Relaxed structures: ZrB2

One point defect at a time was put into ZrB2: Zr vacancy; B interstitial; N interstitial. The perfect cell has 24 atoms. Its lattice was held, and the atoms relaxed.

A neutral Zr vacancy in ZrB2 (P6/mmm), 24-atom cell, relaxed in r2SCAN (VASP):
{"group": "P6/mmm", "cell": {"a": 6.336, "c": 7.103}, "sites": [["B", "4h", "1/3", "2/3", 0.2526], ["B", "12o", 0.1662, 0.3324, 0.25], ["Zr", "1b", 0, 0, 0.5], ["Zr", "3f", 0, 0.5, 0], ["Zr", "3g", 0, 0.5, 0.5]]}

A neutral Zr vacancy in ZrB2 (P6/mmm), 24-atom cell, relaxed in PBEsol (VASP):
{"group": "P6/mmm", "cell": {"a": 6.313, "c": 7.016}, "sites": [["B", "4h", "1/3", "2/3", 0.2519], ["B", "12o", 0.1662, 0.3324, 0.2499], ["Zr", "1b", 0, 0, 0.5], ["Zr", "3f", 0, 0.5, 0], ["Zr", "3g", 0, 0.5, 0.5]]}

A neutral B interstitial in ZrB2 (P6/mmm), 24-atom cell, relaxed in r2SCAN (VASP):
25
Lattice="6.336 0 0 -3.168 5.4871 0 0 0 7.1028" pbc="T T T"
Zr 3.12 0.033 0.022
B 1.42 1.382 1.233
B -0.117 1.914 1.687
B 4.742 0.908 1.768
B 3.123 1.803 1.776
B -0.011 3.651 1.776
B 3.157 3.653 1.783
B 1.588 4.575 1.776
B -1.569 4.429 1.864
B 1.907 0.539 2.318
Zr 1.588 2.685 3.529
Zr 4.758 2.698 3.572
Zr 3.167 5.464 3.56
Zr 0.112 5.383 3.701
B 1.586 0.915 5.327
B -0.001 1.824 5.322
B 3.158 1.823 5.327
B -0.029 3.641 5.327
B 3.187 3.667 5.3
B -1.589 4.574 5.332
B 1.627 4.597 5.327
B 4.769 0.926 5.355
Zr 1.55 2.893 6.953
Zr 6.316 0.011 7.094
Zr 4.715 2.772 7.082

A neutral B interstitial in ZrB2 (P6/mmm), 24-atom cell, relaxed in PBEsol (VASP):
25
Lattice="6.313 0 0 -3.1565 5.4672 0 0 0 7.0155" pbc="T T T"
Zr 3.109 0.032 0.023
B 1.414 1.375 1.209
B 4.721 0.903 1.749
B -0.118 1.903 1.675
B 3.111 1.796 1.754
B -0.007 3.641 1.754
B 3.143 3.637 1.759
B -1.568 4.414 1.833
B 1.58 4.557 1.754
B 1.898 0.537 2.298
Zr 1.582 2.677 3.485
Zr 4.739 2.69 3.526
Zr 3.155 5.447 3.514
Zr 0.117 5.362 3.658
B 3.177 3.653 5.232
B 1.58 0.912 5.262
B 4.752 0.925 5.291
B -0.001 1.818 5.256
B 3.149 1.818 5.262
B -0.03 3.628 5.262
B -1.582 4.557 5.267
B 1.621 4.581 5.262
Zr 1.546 2.887 6.866
Zr 6.295 0.009 7.009
Zr 4.699 2.759 6.997

A neutral N interstitial in ZrB2 (P6/mmm), 24-atom cell, relaxed in r2SCAN (VASP):
{"group": "Cmm2", "cell": {"a": 6.336, "b": 10.974, "c": 7.103}, "sites": [["B", "4e", 0, 0.0833, 0.26], ["B", "4e", 0, 0.1225, 0.7599], ["B", "4e", 0, 0.4172, 0.76], ["B", "4e", 0, 0.4188, 0.26], ["B", "8f", 0.2464, 0.3258, 0.76], ["B", "8f", 0.2482, 0.1655, 0.26], ["N", "2a", 0, 0, 0.7604], ["Zr", "4d", 0.2454, 0, 0.0035], ["Zr", "4d", 0.2454, 0, 0.5165], ["Zr", "4e", 0, 0.2546, 0.5011], ["Zr", "4e", 0, 0.2547, 0.0189]]}

A neutral N interstitial in ZrB2 (P6/mmm), 24-atom cell, relaxed in PBEsol (VASP):
25
Lattice="6.313 0 0 -3.1565 5.4672 0 0 0 7.0155" pbc="T T T"
N 1.516 0 1.684
B 4.671 0.906 1.684
B 1.515 1.347 1.684
B -0.094 1.899 1.684
B 3.124 1.899 1.684
B -0.032 3.568 1.684
B 3.062 3.568 1.684
B -1.642 4.12 1.684
B 1.515 4.561 1.684
Zr 3.062 0 3.39
Zr 6.281 0 3.39
Zr 4.672 2.682 3.498
Zr 1.515 2.785 3.498
B 1.515 0.91 5.192
B 4.672 0.888 5.192
B -0.052 1.81 5.192
B 3.083 1.81 5.192
B -0.074 3.657 5.192
B 3.104 3.657 5.192
B -1.641 4.557 5.192
B 1.515 4.579 5.192
Zr 4.672 2.683 6.885
Zr 1.515 2.785 6.885
Zr 3.062 0 6.993
Zr 6.281 0 6.993
